Relaxed structures: BaSnO3

In BaSnO3, a fraction x of the Sn atoms was replaced by Pb. Every composition used one cell of 10 atoms with 2 of these sites, and the atoms and the lattice relaxed.

Ba2SnPbO6 (Fm-3m), unstable to distortion according to a learned potential, relaxed in PBEsol (VASP):
{"group": "Fm-3m", "cell": {"a": 8.426}, "sites": [["Ba", "8c", 0.25, 0.25, 0.25], ["O", "24e", 0, 0, 0.2556], ["Pb", "4a", 0, 0, 0], ["Sn", "4b", 0, 0, 0.5]]}

BaPbO3 (Pm-3m), relaxed in PBEsol (VASP):
{"group": "Pm-3m", "cell": {"a": 4.293}, "sites": [["Ba", "1b", 0.5, 0.5, 0.5], ["O", "3d", 0, 0, 0.5], ["Pb", "1a", 0, 0, 0]]}
